Crystal record: La2RuSi (R3m)

The starting structure is a calculated one from the Alexandria database (agm003181956).

Method
We optimised the atoms and lattice with plane-wave r2SCAN in our DFT code, keeping the symmetry. We then ran the hybrid HSE06 (our DFT code) on the result. For comparison we relaxed it with PBEsol (our DFT code) and the machine-learned potential PET-MAD-S 1.6.

Computing times, on virtual CPUs of a shared AMD EPYC server
Method | k-points | One run
r2SCAN (our DFT code) | 10×10×10 | 96 s on 1 CPU
r2SCAN (VASP) | 10×10×10 | not given
PBEsol (our DFT code) | 10×10×10 | 53 s on 1 CPU
MVS (VASP) | 10×10×10 | not given
r2SCAN+SOC (our DFT code) | 10×10×10 | 3.1 min on 1 CPU
HSE06 (our DFT code) | 10×10×10 | 80 s on 12 CPUs
PET-MAD-S 1.6 | n/a | under 1 s on 1 CPU
PBEsol+DMFT (w2dynamics) | 10×10×10 | not given
One run is the wall time to compute the 4-atom cell from scratch, at fixed geometry with those k-points, plus any analysis of its bands, orbitals and charges, which differs between methods. DMFT's k-points and times are for primitive cells, which can have fewer atoms, and one run covers its bands and all the iterations of its loop.

The Fermi velocity is from interpolated bands, which at times puts it 10 to 20% too low. HSE06 tends to make a metal's bands too wide and its moments too large, so a GGA is often nearer to measurement. The density of states is a broadened average over interpolated bands, and can be 20% or more from the value at the Fermi level itself.

Structure
data_La2RuSi
_symmetry_space_group_name_H-M 'R3m'
_symmetry_Int_Tables_number 160
_cell_length_a 4.216
_cell_length_b 4.216
_cell_length_c 23.336
_cell_angle_alpha 90
_cell_angle_beta 90
_cell_angle_gamma 120
loop_
_atom_site_label
_atom_site_fract_x
_atom_site_fract_y
_atom_site_fract_z
Si1 0 0 0.7489
Ru1 0 0 0.416
La1 0 0 0.0008
La2 0 0 0.1639

Stability
At 0 K, PBEsol finds almost no stiffness against one strain.

Properties
Formation energy (eV/atom): r2SCAN gives −0.571, PBEsol gives −0.497, PET-MAD-S 1.6 gives −0.571
Volume per atom (Å³): r2SCAN gives 29.94, PBEsol gives 28.36, PET-MAD-S 1.6 gives 29.50
Density of states at E_F (states/eV per atom): r2SCAN gives 0.91, HSE06 gives 0.68, PBEsol gives 1.02
Highest phonon at Γ (cm⁻¹): PBEsol gives 367, PET-MAD-S 1.6 gives 325
Mean Fermi velocity (10⁵ m/s): r2SCAN gives 2.4, HSE06 gives 2.9, PBEsol gives 2.1

It has no band gap in r2SCAN, and the states at the Fermi level are mainly La d and Ru d. It has none in HSE06 either. Dynamical mean-field theory (PBEsol+DMFT in w2dynamics; U = 4.7 eV and J = 0.62 eV on Ru d; no 4f states) describes the paramagnet at 600 K. Such results depend on U and J. The paramagnet is a Fermi liquid. It has a mass enhancement of 1.0 and no large unscreened d moment.